Crystal record: Pt2ZnAu (C2/c)

This crystal was modelled from PdAg (Pmmn) by replacing Ag by Zn, then replacing Pd by Pt, then replacing 50% of the Zn by Au in an ordered pattern.

Structure relaxed by r2SCAN in our DFT code. Relaxed separately: the hybrid HSE06 (our DFT code) and PBEsol (our DFT code).

Computing times, on virtual CPUs of a shared AMD EPYC server
Method | k-points | One run
r2SCAN (our DFT code) | 8×8×8 | 2.4 min on 1 CPU
r2SCAN (VASP) | 8×8×8 | not given
PBEsol (our DFT code) | 8×8×8 | 88 s on 1 CPU
r2SCAN+SOC (our DFT code) | 8×8×8 | 2.1 min on 4 CPUs
HSE06 (our DFT code) | 7×7×7 | 2.2 min on 8 CPUs
HSE12s (our DFT code) | 7×7×7 | 98 s on 8 CPUs
One run is the wall time to compute the 8-atom cell from scratch, at fixed geometry with those k-points, plus any analysis of its bands, orbitals and charges, which differs between methods.

HSE06 tends to make a metal's bands too wide and its moments too large, so a GGA is often nearer to measurement. The density of states is a broadened average over interpolated bands, and can be 20% or more from the value at the Fermi level itself.

{"space_group": "C2/c (No. 15)", "abc_angstrom": [5.554, 11.005, 4.855], "angles": [90, 123.76, 90], "sites": [["Pt", "4e", 0, 0.1907, 0.75], ["Pt", "4e", 0, 0.3236, 0.25], ["Au", "4e", 0, 0.0642, 0.25], ["Zn", "4e", 0, 0.57, 0.25]]}

Formation energy (eV/atom): r2SCAN gives −0.229, HSE06 gives −0.284, PBEsol gives −0.204
Volume per atom (Å³): r2SCAN gives 15.42, HSE06 gives 15.47, PBEsol gives 15.13
Bulk modulus (GPa): r2SCAN gives 197, HSE06 gives 188, PBEsol gives 210
Density of states within 0.4 eV of E_F (states/eV per atom): r2SCAN gives 0.45, HSE06 gives 0.32, PBEsol gives 0.50
Shear modulus (GPa): r2SCAN gives 32, HSE06 gives 36, PBEsol gives 38
Debye temperature from elasticity (K): r2SCAN gives 182, HSE06 gives 193, PBEsol gives 200

It has no band gap in r2SCAN, and the states at the Fermi level are mainly Pt d. It has none in HSE06 or HSE12s either.

At 0 K, PBEsol finds no imaginary vibration at the zone centre. Its r2SCAN energy of mixing from PtZn and PtAu in the Pmmn structure is −13 meV/atom.